Relaxed structures: TaRu

In TaRu, every Ta atom was replaced by Nb, Mo or W. Each began in the structure of TaRu, and the atoms and the lattice relaxed within its symmetry.

NbRu (R-3m), unstable to distortion according to a learned potential, relaxed in PBEsol (VASP):
{"group": "R-3m", "cell": {"a": 2.84, "c": 13.256}, "sites": [["Nb", "3a", 0, 0, 0], ["Ru", "3b", 0, 0, 0.5]]}

NbRu (R-3m), unstable to distortion according to a learned potential, relaxed in r2SCAN (VASP):
{"group": "R-3m", "cell": {"a": 2.882, "c": 13.209}, "sites": [["Nb", "3a", 0, 0, 0], ["Ru", "3b", 0, 0, 0.5]]}

WRu (R-3m), relaxed in PBEsol (VASP):
{"group": "R-3m", "cell": {"a": 2.75, "c": 13.396}, "sites": [["Ru", "3b", 0, 0, 0.5], ["W", "3a", 0, 0, 0]]}

WRu (R-3m), relaxed in r2SCAN (VASP):
{"group": "R-3m", "cell": {"a": 2.764, "c": 13.468}, "sites": [["Ru", "3b", 0, 0, 0.5], ["W", "3a", 0, 0, 0]]}

MoRu (R-3m), held on the lattice of TaRu, relaxed in PBEsol (VASP):
{"group": "R-3m", "cell": {"a": 2.914, "c": 12.838}, "sites": [["Mo", "3a", 0, 0, 0], ["Ru", "3b", 0, 0, 0.5]]}

MoRu (R-3m), held on the lattice of TaRu, relaxed in r2SCAN (VASP):
{"group": "R-3m", "cell": {"a": 3.005, "c": 12.453}, "sites": [["Mo", "3a", 0, 0, 0], ["Ru", "3b", 0, 0, 0.5]]}
